Relaxed structures from a DFT study of W on Li's site in LiTaO3 (R3c)

They can include metastable forms and reference structures, such as a clean host or a free molecule. Learned potentials proposed many of the starting structures, and made any amorphous part.

A periodic cell (Li15O48Ta16W, charge +3), relaxed in r2SCAN:
80
Lattice="5.1374 -8.8982 0 -5.1374 -8.8982 0 -5.1374 -2.9661 -9.201" pbc="T T T"
Li -7.708 -16.254 -9.165
Li -5.137 -11.919 -9.179
W -5.062 -3.169 -8.919
Ta -5.139 -14.838 -8.477
Ta -7.58 -10.295 -8.468
Ta -2.642 -10.3 -8.545
Ta -5.161 -5.91 -8.536
O -4.211 -19.549 -7.557
O -1.425 -11.764 -7.65
O -4.103 -16.151 -7.546
O -6.783 -15.044 -7.533
O -1.646 -14.98 -7.528
O -4.501 -13.301 -7.527
O -6.696 -11.695 -7.52
O -4.166 -10.607 -7.506
O -1.907 -8.876 -7.527
O -7.012 -8.831 -7.49
O -4.115 -7.232 -7.546
O -4.422 -4.378 -7.413
Li -5.136 -17.764 -6.93
Li -2.597 -13.34 -6.914
Li -7.614 -13.363 -6.849
Li -5.092 -8.863 -6.805
Ta -2.568 -16.286 -6.188
Ta -5.131 -11.882 -6.169
Ta -2.623 -7.389 -6.22
Ta 0.047 -11.834 -5.988
O -3.604 -8.715 -5.254
O -3.606 -17.606 -5.248
O -3.233 -14.767 -5.214
O -6.148 -13.184 -5.204
O -0.968 -13.195 -5.177
O -3.473 -12.089 -5.216
O -5.761 -10.331 -5.249
O -0.715 -10.312 -5.211
O -6.077 -7.604 -5.22
O -0.949 -7.601 -5.217
O -3.197 -5.849 -5.222
O -3.462 -3.085 -5.099
Li -5.171 -14.822 -4.655
Li -2.649 -10.348 -4.694
Li -2.521 -19.187 -4.609
Li -5.104 -5.969 -4.593
Ta -2.598 -13.421 -3.899
Ta -5.153 -8.897 -3.896
Ta -0.054 -8.801 -3.921
Ta -2.544 -4.458 -3.855
O -1.686 -18.027 -2.986
O -4.112 -10.214 -2.95
O 0.938 -10.215 -2.964
O -1.585 -14.688 -2.886
O 0.941 -13.597 -2.883
O -4.215 -13.539 -2.89
O -1.877 -11.853 -2.922
O -1.664 -9.062 -2.872
O -4.5 -7.375 -2.933
O 0.655 -7.355 -2.917
O -1.546 -5.787 -2.898
O -1.916 -2.943 -2.869
Li -2.568 -16.351 -2.361
Li -5.144 -11.826 -2.353
Li -2.593 -7.378 -2.365
Li 0.027 -11.923 -2.262
Ta -2.495 -10.509 -1.725
Ta 2.404 -10.369 -1.697
Ta 0.016 -14.837 -1.595
Ta -0.015 -5.908 -1.603
O -3.606 -11.675 -0.663
O 1.516 -11.704 -0.661
O -0.963 -1.6 -0.71
O -0.898 -16.344 -0.617
O -0.65 -13.351 -0.607
O -0.959 -10.591 -0.611
O 1.922 -8.85 -0.631
O -1.003 -7.287 -0.617
O -3.482 -6.187 -0.608
O 1.688 -6.133 -0.636
O -0.648 -4.436 -0.589
O -3.41 -8.909 -0.547
Li 2.526 -13.295 -0.018

A periodic cell (Li15O48Ta16W, charge +3, atomic moments summing to 1.9 μB), relaxed in r2SCAN:
80
Lattice="5.1374 -8.8982 0 -5.1374 -8.8982 0 -5.1374 -2.9661 -9.201" pbc="T T T"
Li -7.661 -16.262 -9.187
Li -2.622 -16.283 -9.193
Li -5.125 -11.911 -9.171
W -0.025 -11.928 -8.998
Ta -5.141 -14.831 -8.47
Ta -7.583 -10.325 -8.5
Ta -2.666 -10.284 -8.522
Ta -5.14 -6.076 -8.488
O -4.252 -19.534 -7.625
O -1.499 -11.706 -7.608
O -4.493 -4.406 -7.559
O -4.117 -16.146 -7.525
O -6.793 -15.057 -7.531
O -1.641 -15.028 -7.519
O -4.498 -13.289 -7.527
O -6.703 -11.695 -7.516
O -4.212 -10.583 -7.513
O -7.043 -8.851 -7.497
O -1.908 -8.86 -7.519
O -4.134 -7.305 -7.514
Li -5.123 -17.777 -6.934
Li -7.67 -13.364 -6.914
Li -2.592 -13.356 -6.905
Li -5.129 -8.91 -6.757
Ta -2.579 -16.303 -6.168
Ta -5.131 -11.88 -6.171
Ta -2.563 -7.408 -6.17
Ta 0.018 -11.872 -6.052
O -3.596 -17.638 -5.234
O -3.22 -14.774 -5.21
O -6.139 -13.191 -5.209
O -0.971 -13.209 -5.187
O -3.47 -12.084 -5.228
O -5.755 -10.333 -5.233
O -0.676 -10.342 -5.213
O -3.574 -8.723 -5.224
O -6.072 -7.626 -5.219
O -0.919 -7.612 -5.201
O -3.202 -5.861 -5.237
O -3.463 -3.121 -5.189
Li -5.142 -14.818 -4.654
Li -2.624 -10.372 -4.643
Li -7.656 -10.32 -4.624
Li -5.113 -5.977 -4.587
Ta -2.587 -13.384 -3.885
Ta -5.141 -8.896 -3.881
Ta -0.029 -8.855 -3.9
Ta -2.535 -4.442 -3.883
O -1.662 -18.025 -2.947
O -1.578 -14.665 -2.895
O -4.229 -13.549 -2.907
O 0.937 -13.546 -2.922
O -1.922 -11.835 -2.904
O -4.12 -10.213 -2.929
O 0.971 -10.231 -2.93
O -1.641 -9.088 -2.887
O -4.499 -7.354 -2.938
O 0.661 -7.371 -2.909
O -1.563 -5.788 -2.918
O -1.906 -2.933 -2.881
Li -2.541 -16.327 -2.35
Li -2.597 -7.403 -2.355
Li -0.011 -11.889 -2.254
Li -5.122 -11.833 -2.345
Ta 2.447 -10.369 -1.663
Ta 0.045 -14.782 -1.622
Ta -2.532 -10.451 -1.643
Ta -0.009 -5.933 -1.644
O -0.957 -16.196 -0.634
O -0.627 -13.296 -0.628
O -3.61 -11.692 -0.628
O 1.558 -11.69 -0.623
O -0.942 -10.585 -0.607
O -3.334 -8.885 -0.594
O 1.941 -8.834 -0.629
O -0.997 -7.286 -0.634
O -3.474 -6.155 -0.625
O 1.648 -6.103 -0.623
O -0.673 -4.421 -0.617
O -0.908 -1.606 -0.624

A periodic cell (Li15O48Ta16W, charge +1), relaxed in r2SCAN:
80
Lattice="5.1374 -8.8982 0 -5.1374 -8.8982 0 -5.1374 -2.9661 -9.201" pbc="T T T"
Li -7.69 -7.441 -9.185
Li -2.591 -7.385 -9.165
W -4.95 -3.031 -8.804
Ta -5.137 -5.811 -8.565
Ta -5.134 -14.827 -8.499
Ta -7.771 -10.465 -8.512
Ta -2.63 -10.352 -8.504
O -4.117 -16.131 -7.552
O -1.616 -14.983 -7.55
O -1.532 -11.786 -7.587
O -6.763 -15.039 -7.531
O -4.506 -13.286 -7.55
O -6.741 -11.74 -7.526
O -4.209 -10.595 -7.517
O -7.093 -8.859 -7.531
O -1.923 -8.877 -7.519
O -4.099 -7.195 -7.548
O -4.275 -19.368 -7.364
O -4.36 -4.358 -7.376
Li -5.171 -17.68 -6.857
Li -2.596 -13.373 -6.879
Li -5.16 -8.856 -6.926
Li -2.476 -4.487 -6.782
Ta -2.527 -16.356 -6.265
Ta -5.155 -11.878 -6.185
Ta -2.634 -7.401 -6.23
Ta 0.009 -11.801 -6.011
O -3.203 -14.785 -5.252
O -5.793 -10.34 -5.256
O -3.593 -8.734 -5.257
O -6.049 -7.622 -5.254
O -3.6 -17.591 -5.232
O -6.161 -13.195 -5.217
O -0.984 -13.2 -5.187
O -3.509 -12.1 -5.232
O -0.941 -7.607 -5.235
O -3.196 -5.86 -5.213
O -0.749 -10.318 -5.135
O -3.494 -3.099 -5.089
Li -2.555 -19.198 -4.587
Li -5.14 -14.839 -4.622
Li -2.657 -10.385 -4.633
Li -5.121 -5.959 -4.612
Ta -2.611 -13.45 -3.925
Ta -5.142 -8.905 -3.909
Ta -0.03 -8.817 -3.914
Ta -2.551 -4.46 -3.855
O -1.669 -18.007 -2.988
O -1.893 -11.859 -2.971
O -4.11 -10.248 -3.003
O -1.594 -14.715 -2.886
O -4.218 -13.559 -2.916
O 0.925 -13.584 -2.891
O 0.993 -10.189 -2.946
O -1.647 -9.066 -2.888
O -4.507 -7.377 -2.942
O 0.639 -7.34 -2.914
O -1.564 -5.775 -2.879
O -1.903 -2.94 -2.888
Li 2.522 -7.455 -2.35
Li -5.121 -11.862 -2.335
Li 0.032 -11.88 -2.307
Li -2.593 -7.41 -2.302
Ta -2.491 -10.498 -1.731
Ta 2.499 -10.372 -1.653
Ta 0.003 -14.828 -1.603
Ta -0.03 -5.931 -1.551
O -3.557 -11.706 -0.668
O 1.567 -11.704 -0.651
O -0.914 -10.601 -0.658
O -3.303 -8.913 -0.745
O 1.933 -8.83 -0.652
O -0.89 -1.571 -0.736
O -0.656 -13.336 -0.62
O -0.992 -7.254 -0.587
O -3.495 -6.186 -0.641
O 1.696 -6.157 -0.623
O -0.615 -4.391 -0.605
O -0.852 -16.296 -0.53
Li -0.016 -8.921 -0.005

A periodic cell (Li15O48Ta16W, charge +1, atomic moments summing to 1.9 μB), relaxed in r2SCAN:
80
Lattice="5.1374 -8.8982 0 -5.1374 -8.8982 0 -5.1374 -2.9661 -9.201" pbc="T T T"
Li -7.691 -16.304 -9.181
Li -2.581 -16.326 -9.168
Li -5.139 -11.867 -9.177
W 0.024 -11.841 -8.767
Ta -5.144 -14.827 -8.484
Ta -7.696 -10.371 -8.499
Ta -2.636 -10.35 -8.495
Ta -5.139 -6.001 -8.497
O -4.122 -16.13 -7.522
O -6.784 -15.062 -7.527
O -1.629 -15.013 -7.511
O -4.523 -13.282 -7.533
O -6.748 -11.698 -7.507
O -1.685 -11.75 -7.471
O -4.261 -10.578 -7.53
O -1.921 -8.871 -7.512
O -7.054 -8.822 -7.532
O -4.133 -7.284 -7.517
O -4.38 -4.473 -7.488
O -4.221 -19.325 -7.434
Li -2.634 -13.397 -6.851
Li -5.155 -8.905 -6.852
Li -0.018 -8.796 -6.827
Li -2.505 -4.479 -6.838
Ta -2.559 -16.335 -6.192
Ta -5.146 -11.858 -6.181
Ta -2.578 -7.423 -6.178
Ta -0.008 -11.858 -6.141
O -3.587 -17.618 -5.212
O -3.217 -14.779 -5.231
O -6.149 -13.192 -5.223
O -0.99 -13.22 -5.181
O -3.511 -12.084 -5.215
O -5.787 -10.326 -5.228
O -0.689 -10.339 -5.158
O -3.575 -8.74 -5.219
O -6.061 -7.621 -5.218
O -0.92 -7.624 -5.219
O -3.196 -5.881 -5.218
O -3.476 -3.14 -5.178
Li -2.561 -19.241 -4.599
Li -5.134 -14.826 -4.607
Li -2.613 -10.396 -4.584
Li -5.112 -5.958 -4.611
Ta -2.568 -13.394 -3.907
Ta -5.141 -8.897 -3.877
Ta -0.033 -8.896 -3.889
Ta -2.555 -4.425 -3.895
O -1.653 -18.009 -2.932
O -1.595 -14.691 -2.876
O -4.216 -13.562 -2.92
O 0.924 -13.55 -2.918
O -1.931 -11.827 -2.926
O -4.125 -10.226 -2.942
O 1.004 -10.209 -2.905
O -1.654 -9.077 -2.878
O -4.498 -7.356 -2.935
O 0.634 -7.369 -2.908
O -1.571 -5.761 -2.911
O -1.897 -2.924 -2.879
Li -5.1 -11.877 -2.33
Li -0.003 -11.856 -2.297
Li -2.586 -7.395 -2.302
Li 2.556 -7.443 -2.304
Ta 0.02 -14.787 -1.62
Ta -2.545 -10.441 -1.631
Ta 2.53 -10.383 -1.61
Ta -0.01 -5.942 -1.613
O -0.94 -16.185 -0.587
O -0.645 -13.293 -0.629
O -3.591 -11.711 -0.641
O 1.573 -11.699 -0.615
O -0.926 -10.587 -0.625
O -3.273 -8.883 -0.621
O 1.937 -8.825 -0.642
O -1.006 -7.245 -0.607
O -3.487 -6.144 -0.638
O 1.641 -6.128 -0.61
O -0.647 -4.394 -0.622
O -0.91 -1.591 -0.577

A periodic cell (Li15O48Ta16W, charge -1), relaxed in r2SCAN:
80
Lattice="5.1374 -8.8982 0 -5.1374 -8.8982 0 -5.1374 -2.9661 -9.201" pbc="T T T"
Li -5.149 -11.801 -9.163
Li -7.664 -7.444 -9.172
Li -2.625 -7.437 -9.176
W -0.012 -11.872 -8.711
Ta -5.148 -14.828 -8.507
Ta -7.885 -10.481 -8.521
Ta -2.416 -10.483 -8.516
Ta -5.146 -5.737 -8.519
O -4.129 -16.116 -7.539
O -6.772 -15.07 -7.541
O -1.622 -14.986 -7.521
O -4.538 -13.305 -7.539
O -6.771 -11.695 -7.52
O -4.204 -10.637 -7.531
O -7.129 -8.852 -7.524
O -1.908 -8.909 -7.519
O -4.118 -7.201 -7.517
O -4.35 -19.288 -7.345
O -1.696 -11.912 -7.336
O -4.253 -4.39 -7.349
Li -5.143 -8.894 -7.09
Li -2.687 -13.458 -6.806
Li -7.568 -13.377 -6.796
Li -0.047 -8.752 -6.799
Ta -2.526 -16.371 -6.25
Ta -5.126 -11.793 -6.241
Ta -2.651 -7.435 -6.248
Ta -0.013 -11.867 -6.052
O -6.153 -13.185 -5.25
O -3.598 -17.589 -5.208
O -3.217 -14.783 -5.244
O -3.535 -12.1 -5.199
O -5.814 -10.322 -5.239
O -3.586 -8.762 -5.24
O -6.052 -7.609 -5.232
O -0.937 -7.622 -5.239
O -3.175 -5.897 -5.204
O -0.963 -13.244 -5.109
O -0.723 -10.348 -5.11
O -3.477 -3.106 -5.111
Li -2.58 -19.223 -4.593
Li -2.631 -10.41 -4.599
Li -5.089 -5.961 -4.608
Li -0.01 -5.932 -4.576
Ta -2.615 -13.424 -3.911
Ta -5.148 -8.896 -3.901
Ta -0.057 -8.83 -3.912
Ta -2.502 -4.443 -3.911
O -1.674 -17.988 -2.968
O -4.147 -10.242 -2.969
O -4.479 -7.362 -2.969
O -1.602 -14.704 -2.882
O -4.221 -13.576 -2.895
O 0.938 -13.558 -2.939
O -1.94 -11.84 -2.94
O 0.983 -10.2 -2.943
O -1.673 -9.067 -2.885
O 0.617 -7.36 -2.899
O -1.551 -5.753 -2.899
O -1.892 -2.922 -2.889
Li -0.004 -11.866 -2.363
Li -2.556 -7.369 -2.281
Li 2.515 -7.41 -2.273
Li 0.012 -2.994 -2.269
Ta 0.025 -14.772 -1.656
Ta -2.546 -10.448 -1.663
Ta 2.486 -10.377 -1.661
Ta -0.008 -5.935 -1.493
O -0.888 -16.219 -0.686
O -3.589 -11.713 -0.653
O 1.561 -11.713 -0.652
O -3.337 -8.929 -0.685
O 1.904 -8.842 -0.652
O -0.943 -1.556 -0.687
O -0.669 -13.304 -0.649
O -0.934 -10.573 -0.641
O -1.058 -7.247 -0.599
O 1.656 -6.176 -0.595
O -3.494 -6.138 -0.645
O -0.621 -4.374 -0.59

A periodic cell (Li15O48Ta16W, charge +5), relaxed in r2SCAN:
80
Lattice="5.1374 -8.8982 0 -5.1374 -8.8982 0 -5.1374 -2.9661 -9.201" pbc="T T T"
Li -7.625 -16.275 -9.162
Li -2.641 -16.261 -9.167
Li -5.142 -11.947 -9.171
W 0.001 -11.868 -9.006
Ta -7.537 -10.295 -8.47
Ta -2.728 -10.277 -8.466
Ta -5.146 -6.126 -8.473
Ta -5.139 -14.828 -8.436
O -4.251 -19.589 -7.616
O -1.464 -11.687 -7.612
O -4.562 -4.322 -7.619
O -4.107 -16.147 -7.505
O -6.794 -15.057 -7.503
O -1.635 -15.028 -7.497
O -4.504 -13.275 -7.511
O -6.717 -11.701 -7.497
O -4.243 -10.554 -7.465
O -1.91 -8.863 -7.505
O -7.019 -8.845 -7.466
O -4.141 -7.298 -7.473
Li -5.135 -17.76 -6.915
Li -7.676 -13.356 -6.913
Li -2.593 -13.366 -6.918
Li -5.135 -8.895 -6.679
Ta -2.59 -16.314 -6.141
Ta -5.126 -11.885 -6.139
Ta -2.559 -7.397 -6.138
Ta -0.002 -11.867 -5.987
O -3.612 -17.646 -5.213
O -3.231 -14.789 -5.174
O -6.131 -13.199 -5.177
O -0.972 -13.237 -5.174
O -3.468 -12.1 -5.2
O -5.752 -10.34 -5.202
O -0.702 -10.341 -5.173
O -3.58 -8.71 -5.2
O -6.081 -7.639 -5.195
O -0.919 -7.607 -5.173
O -3.199 -5.85 -5.206
O -3.465 -3.121 -5.173
Li -5.14 -14.827 -4.641
Li -2.656 -10.368 -4.63
Li -7.652 -10.311 -4.633
Li -5.103 -6.009 -4.628
Ta -2.591 -13.431 -3.879
Ta -5.14 -8.897 -3.863
Ta -0.057 -8.841 -3.882
Ta -2.491 -4.424 -3.877
O -1.659 -18.019 -2.914
O -4.22 -13.553 -2.882
O 0.947 -13.505 -2.889
O -1.89 -11.865 -2.893
O -4.11 -10.22 -2.913
O 0.95 -10.226 -2.892
O 0.646 -7.366 -2.882
O -4.501 -7.349 -2.913
O -1.563 -5.773 -2.884
O -1.575 -14.686 -2.843
O -1.651 -9.091 -2.842
O -1.901 -2.918 -2.846
Li -2.566 -16.336 -2.366
Li -5.115 -11.848 -2.376
Li -2.587 -7.399 -2.375
Li 0.001 -11.861 -2.201
Ta 0.107 -14.709 -1.674
Ta -2.514 -10.54 -1.682
Ta 2.409 -10.351 -1.677
Ta 0.001 -5.934 -1.632
O -0.844 -16.342 -0.567
O -0.612 -13.319 -0.594
O -3.61 -11.688 -0.591
O 1.567 -11.665 -0.592
O -0.958 -10.604 -0.589
O -3.456 -8.892 -0.572
O 1.967 -8.822 -0.596
O -0.995 -7.287 -0.612
O -3.484 -6.179 -0.588
O 1.667 -6.117 -0.607
O -0.677 -4.395 -0.612
O -0.838 -1.466 -0.567

A periodic cell (Li15O48Ta16W, atomic moments summing to 0.9 μB), relaxed in r2SCAN:
80
Lattice="5.1374 -8.8982 0 -5.1374 -8.8982 0 -5.1374 -2.9661 -9.201" pbc="T T T"
Li -7.67 -7.443 -9.179
Li -2.6 -7.402 -9.171
W 0.123 -11.913 -8.747
Ta -5.133 -14.826 -8.503
Ta -7.803 -10.481 -8.515
Ta -2.609 -10.371 -8.501
Ta -5.112 -5.779 -8.544
O -4.509 -13.283 -7.551
O -4.112 -16.12 -7.548
O -6.753 -15.052 -7.527
O -1.6 -14.98 -7.537
O -1.624 -11.78 -7.499
O -6.741 -11.726 -7.515
O -4.227 -10.585 -7.528
O -7.103 -8.854 -7.525
O -1.919 -8.882 -7.519
O -4.094 -7.212 -7.531
O -4.303 -19.312 -7.38
O -4.268 -4.424 -7.341
Li -5.165 -8.862 -6.95
Li -7.575 -13.395 -6.787
Li -2.61 -13.388 -6.849
Li -0.032 -8.768 -6.84
Ta -2.516 -16.355 -6.264
Ta -5.147 -11.859 -6.194
Ta -2.636 -7.413 -6.228
Ta 0.019 -11.844 -6.076
O -3.204 -14.781 -5.255
O -3.584 -17.585 -5.222
O -6.148 -13.192 -5.225
O -0.981 -13.217 -5.179
O -3.508 -12.094 -5.23
O -5.791 -10.335 -5.247
O -3.577 -8.75 -5.24
O -6.037 -7.621 -5.245
O -0.928 -7.614 -5.241
O -3.18 -5.879 -5.197
O -0.707 -10.338 -5.139
O -3.474 -3.103 -5.105
Li -2.563 -19.201 -4.596
Li -5.132 -14.841 -4.607
Li -2.617 -10.4 -4.621
Li -5.112 -5.956 -4.608
Ta -2.596 -13.437 -3.923
Ta -5.138 -8.904 -3.9
Ta -0.032 -8.837 -3.927
Ta -2.549 -4.443 -3.872
O -1.664 -18.001 -2.978
O -1.906 -11.855 -2.963
O -4.125 -10.251 -2.981
O -1.59 -14.714 -2.887
O -4.212 -13.572 -2.92
O 0.928 -13.574 -2.906
O 1.003 -10.196 -2.941
O -1.651 -9.081 -2.903
O -4.493 -7.376 -2.941
O 0.629 -7.358 -2.908
O -1.562 -5.764 -2.89
O -1.886 -2.933 -2.88
Li -5.112 -11.884 -2.305
Li 0.014 -11.872 -2.326
Li -2.575 -7.411 -2.287
Li 2.52 -7.443 -2.333
Ta -2.515 -10.472 -1.698
Ta 2.503 -10.377 -1.651
Ta 0.007 -14.821 -1.606
Ta -0.034 -5.928 -1.545
O -3.56 -11.732 -0.674
O -0.909 -10.599 -0.658
O -3.259 -8.922 -0.716
O -0.907 -1.554 -0.694
O -0.899 -16.249 -0.569
O -0.655 -13.322 -0.627
O 1.576 -11.711 -0.649
O 1.928 -8.834 -0.647
O -1.015 -7.251 -0.597
O -3.493 -6.168 -0.643
O 1.672 -6.156 -0.612
O -0.612 -4.383 -0.608
Li -0.024 -8.899 -0.001

A periodic cell (Li15O48Ta16W, charge +2, atomic moments summing to 0.9 μB), relaxed in r2SCAN:
80
Lattice="5.1374 -8.8982 0 -5.1374 -8.8982 0 -5.1374 -2.9661 -9.201" pbc="T T T"
Li -7.673 -16.281 -9.168
Li -2.612 -16.347 -9.176
W 0.176 -11.765 -8.874
Ta -5.135 -14.822 -8.485
Ta -7.739 -10.422 -8.517
Ta -2.67 -10.318 -8.493
Ta -5.167 -6.042 -8.544
O -1.532 -11.714 -7.587
O -4.478 -4.337 -7.594
O -4.125 -16.135 -7.533
O -6.781 -15.048 -7.528
O -1.627 -15.016 -7.528
O -4.507 -13.278 -7.545
O -6.753 -11.732 -7.526
O -4.237 -10.576 -7.51
O -1.931 -8.853 -7.518
O -7.071 -8.84 -7.538
O -4.136 -7.243 -7.528
O -4.251 -19.35 -7.37
Li -2.589 -13.363 -6.905
Li -2.544 -4.484 -6.858
Li -5.174 -8.895 -6.833
Li -0.032 -8.786 -6.85
Ta -2.554 -16.376 -6.225
Ta -5.165 -11.879 -6.187
Ta -2.567 -7.407 -6.173
Ta -0.019 -11.811 -6.052
O -3.598 -17.627 -5.213
O -3.206 -14.797 -5.241
O -6.158 -13.205 -5.221
O -0.99 -13.209 -5.218
O -3.509 -12.101 -5.238
O -5.786 -10.343 -5.238
O -3.582 -8.73 -5.244
O -6.059 -7.639 -5.235
O -0.925 -7.622 -5.21
O -3.213 -5.861 -5.235
O -3.499 -3.14 -5.169
O -0.73 -10.338 -5.128
Li -2.551 -19.234 -4.576
Li -5.13 -14.844 -4.641
Li -2.657 -10.394 -4.624
Li -5.126 -5.969 -4.636
Ta -2.608 -13.433 -3.932
Ta -5.133 -8.904 -3.894
Ta -0.012 -8.887 -3.869
Ta -2.537 -4.443 -3.88
O -1.893 -11.861 -2.965
O -4.103 -10.245 -2.983
O -1.643 -18.016 -2.941
O -1.589 -14.702 -2.894
O -4.22 -13.558 -2.924
O 0.927 -13.55 -2.914
O 1.021 -10.198 -2.903
O -1.634 -9.083 -2.876
O -4.501 -7.366 -2.939
O 0.65 -7.354 -2.909
O -1.57 -5.78 -2.906
O -1.906 -2.931 -2.892
Li -2.581 -16.353 -2.355
Li -5.109 -11.856 -2.361
Li 0.04 -11.856 -2.283
Li -2.595 -7.42 -2.323
Ta -2.506 -10.518 -1.698
Ta 0.024 -14.774 -1.646
Ta 2.562 -10.368 -1.593
Ta -0.015 -5.97 -1.614
O -3.269 -8.905 -0.731
O -3.496 -6.172 -0.651
O -0.635 -13.307 -0.627
O -3.573 -11.713 -0.641
O 1.594 -11.689 -0.615
O -0.914 -10.608 -0.645
O 1.948 -8.818 -0.639
O -0.982 -7.241 -0.596
O 1.672 -6.123 -0.622
O -0.666 -4.382 -0.65
O -0.844 -1.558 -0.62
O -0.883 -16.229 -0.546
Li -0.019 -8.933 -0.005

A periodic cell (Li15O48Ta16W, charge +2, atomic moments summing to 2.8 μB), relaxed in r2SCAN:
80
Lattice="5.1374 -8.8982 0 -5.1374 -8.8982 0 -5.1374 -2.9661 -9.201" pbc="T T T"
Li -7.68 -16.288 -9.176
Li -2.602 -16.302 -9.182
Li -5.13 -11.901 -9.18
W 0.004 -11.868 -8.955
Ta -5.139 -14.833 -8.48
Ta -7.629 -10.347 -8.5
Ta -2.642 -10.335 -8.498
Ta -5.142 -6.025 -8.501
O -4.456 -4.389 -7.551
O -4.242 -19.464 -7.548
O -4.115 -16.145 -7.528
O -6.784 -15.059 -7.529
O -1.63 -15.025 -7.514
O -4.507 -13.289 -7.533
O -6.72 -11.7 -7.513
O -1.571 -11.742 -7.544
O -4.23 -10.584 -7.515
O -1.913 -8.871 -7.517
O -7.046 -8.842 -7.52
O -4.129 -7.276 -7.518
Li -5.134 -17.756 -6.888
Li -7.668 -13.371 -6.885
Li -2.603 -13.368 -6.888
Li -5.136 -8.897 -6.801
Ta -2.571 -16.319 -6.18
Ta -5.138 -11.873 -6.178
Ta -2.565 -7.418 -6.178
Ta 0.001 -11.868 -6.068
O -3.589 -17.637 -5.233
O -3.213 -14.778 -5.222
O -6.145 -13.198 -5.22
O -0.97 -13.219 -5.186
O -3.484 -12.089 -5.227
O -5.77 -10.337 -5.228
O -0.681 -10.348 -5.188
O -3.574 -8.733 -5.227
O -6.066 -7.632 -5.224
O -0.916 -7.625 -5.215
O -3.2 -5.872 -5.234
O -3.48 -3.134 -5.185
Li -5.137 -14.833 -4.638
Li -2.617 -10.382 -4.61
Li -7.678 -10.337 -4.597
Li -5.112 -5.977 -4.594
Ta -2.589 -13.385 -3.886
Ta -5.139 -8.902 -3.88
Ta -0.017 -8.872 -3.886
Ta -2.534 -4.451 -3.885
O -1.654 -18.019 -2.94
O -1.582 -14.675 -2.895
O -4.224 -13.55 -2.909
O 0.93 -13.547 -2.927
O -1.916 -11.832 -2.93
O -4.119 -10.222 -2.936
O 0.992 -10.223 -2.927
O -1.637 -9.09 -2.894
O -4.497 -7.357 -2.942
O 0.659 -7.366 -2.912
O -1.565 -5.786 -2.909
O -1.908 -2.935 -2.898
Li -2.556 -16.332 -2.325
Li 0.002 -11.869 -2.271
Li -5.126 -11.839 -2.317
Li -2.592 -7.418 -2.326
Ta 0.035 -14.781 -1.626
Ta -2.537 -10.449 -1.632
Ta 2.501 -10.382 -1.629
Ta 0.002 -5.939 -1.616
O -0.969 -16.176 -0.632
O -0.637 -13.298 -0.63
O -3.589 -11.711 -0.635
O 1.562 -11.705 -0.627
O -0.923 -10.595 -0.623
O -3.242 -8.872 -0.633
O 1.935 -8.835 -0.635
O -0.985 -7.268 -0.613
O -3.477 -6.152 -0.632
O 1.646 -6.122 -0.608
O -0.658 -4.414 -0.614
O -0.922 -1.656 -0.629

A periodic cell (Li15O48Ta16W, charge +4, atomic moments summing to 0.9 μB), relaxed in r2SCAN:
80
Lattice="5.1374 -8.8982 0 -5.1374 -8.8982 0 -5.1374 -2.9661 -9.201" pbc="T T T"
Li -7.632 -16.271 -9.182
Li -2.624 -16.276 -9.155
Li -5.12 -11.934 -9.168
W -0.061 -11.881 -9.002
Ta -7.558 -10.335 -8.498
Ta -2.704 -10.277 -8.475
Ta -5.13 -6.116 -8.457
Ta -5.141 -14.825 -8.439
O -4.266 -19.601 -7.637
O -1.521 -11.689 -7.586
O -4.528 -4.366 -7.594
O -4.118 -16.143 -7.499
O -6.793 -15.052 -7.502
O -1.634 -15.042 -7.498
O -4.5 -13.274 -7.512
O -6.71 -11.703 -7.492
O -4.241 -10.555 -7.482
O -7.058 -8.867 -7.476
O -1.908 -8.855 -7.501
O -4.137 -7.314 -7.466
Li -5.122 -17.777 -6.926
Li -7.687 -13.356 -6.922
Li -2.597 -13.367 -6.903
Li -5.151 -8.909 -6.703
Ta -2.585 -16.312 -6.144
Ta -5.126 -11.88 -6.143
Ta -2.555 -7.407 -6.138
Ta 0.003 -11.883 -6.018
O -3.6 -17.651 -5.212
O -3.216 -14.785 -5.179
O -6.13 -13.19 -5.174
O -0.969 -13.232 -5.167
O -3.468 -12.093 -5.206
O -5.752 -10.335 -5.205
O -0.679 -10.348 -5.188
O -3.564 -8.718 -5.188
O -6.073 -7.641 -5.203
O -0.909 -7.605 -5.179
O -3.197 -5.859 -5.205
O -3.466 -3.129 -5.183
Li -5.124 -14.818 -4.64
Li -2.628 -10.381 -4.584
Li -7.653 -10.323 -4.642
Li -5.108 -6.003 -4.605
Ta -2.581 -13.395 -3.863
Ta -5.135 -8.895 -3.857
Ta -0.045 -8.847 -3.891
Ta -2.509 -4.435 -3.873
O -1.655 -18.018 -2.909
O -4.231 -13.56 -2.894
O 0.942 -13.51 -2.898
O -1.934 -11.835 -2.887
O -4.125 -10.219 -2.906
O 0.955 -10.233 -2.895
O -1.643 -9.097 -2.872
O 0.653 -7.373 -2.885
O -4.504 -7.341 -2.92
O -1.571 -5.781 -2.885
O -1.899 -2.92 -2.851
O -1.578 -14.669 -2.846
Li -2.555 -16.328 -2.359
Li -5.106 -11.852 -2.365
Li -2.598 -7.42 -2.35
Li -0.037 -11.858 -2.218
Ta 2.416 -10.363 -1.675
Ta 0.091 -14.728 -1.64
Ta -2.543 -10.461 -1.621
Ta -0.002 -5.933 -1.632
O -0.872 -16.235 -0.569
O -0.615 -13.294 -0.601
O -3.605 -11.699 -0.593
O 1.576 -11.668 -0.584
O -0.947 -10.591 -0.591
O -3.374 -8.87 -0.605
O 1.975 -8.821 -0.608
O -0.988 -7.295 -0.618
O -3.473 -6.149 -0.594
O 1.656 -6.106 -0.608
O -0.668 -4.401 -0.607
O -0.852 -1.519 -0.547
